Monoclinic Y3Ga2PbGe from first principles

Y3Ga2PbGe was modelled from Y3Ga2Ge2 (C2/m) by replacing 50% of the Ge by Sn in an ordered pattern, then replacing Sn by Pb.

Our DFT code relaxed the cell in r2SCAN, with our DFT code's soft PAW datasets, plane waves to 500 eV, Gaussian smearing of 0.1 eV. A copy was also relaxed with the hybrid HSE06 (our DFT code), PBEsol (our DFT code) and the machine-learned potential PET-OMAD-S.

Computing times, on virtual CPUs of a shared AMD EPYC server
Method | k-points | One run
r2SCAN (our DFT code) | 9×9×5 | 2.8 min on 1 CPU
r2SCAN (VASP) | 9×9×5 | not given
PBEsol (our DFT code) | 9×9×5 | 98 s on 1 CPU
mBEEF (VASP) | 9×9×5 | not given
r2SCAN+SOC (our DFT code) | 9×9×5 | 3.8 min on 2 CPUs
HSE06 (our DFT code) | 7×7×4 | 1.8 min on 4 CPUs
PET-OMAD-S | n/a | under 1 s on 1 CPU
One run is the wall time to compute the 7-atom cell from scratch, at fixed geometry with those k-points, plus any analysis of its bands, orbitals and charges, which differs between methods.

HSE06 tends to make a metal's bands too wide and its moments too large, so a GGA is often nearer to measurement. The density of states is a broadened average over interpolated bands, and can be 20% or more from the value at the Fermi level itself.

The crystal is monoclinic (Cm). Its primitive cell in POSCAR format:
Y3Ga2PbGe
1.0
5.5337 -2.1267 -0.0797
5.5337 2.1267 -0.0797
-3.0697 0 7.1397
Ga Pb Ge Y
2 1 1 3
Direct
0.3037 0.3037 0.0782
0.711 0.711 0.9174
0.4536 0.4536 0.6776
0.5379 0.5379 0.3256
0.013 0.013 0.0289
0.1644 0.1644 0.6205
0.8164 0.8164 0.3518

Property | r2SCAN | HSE06 | PBEsol | PET-OMAD-S
Formation energy (eV/atom) | −0.762 | −0.751 | −0.702 | −0.705
Volume per atom (Å³) | 23.86 | 23.81 | 23.04 | 23.10
Bulk modulus (GPa) | n/a | 71 | n/a | 67
Density of states at E_F (states/eV per atom) | 0.55 | 0.43 | 0.61 | n/a
Highest phonon at Γ (cm⁻¹) | n/a | 255 | 256 | 262

It has no band gap in r2SCAN, and the states at the Fermi level are mainly Y d. It has none in HSE06 either.

At 0 K, PBEsol finds no imaginary vibration at the zone centre.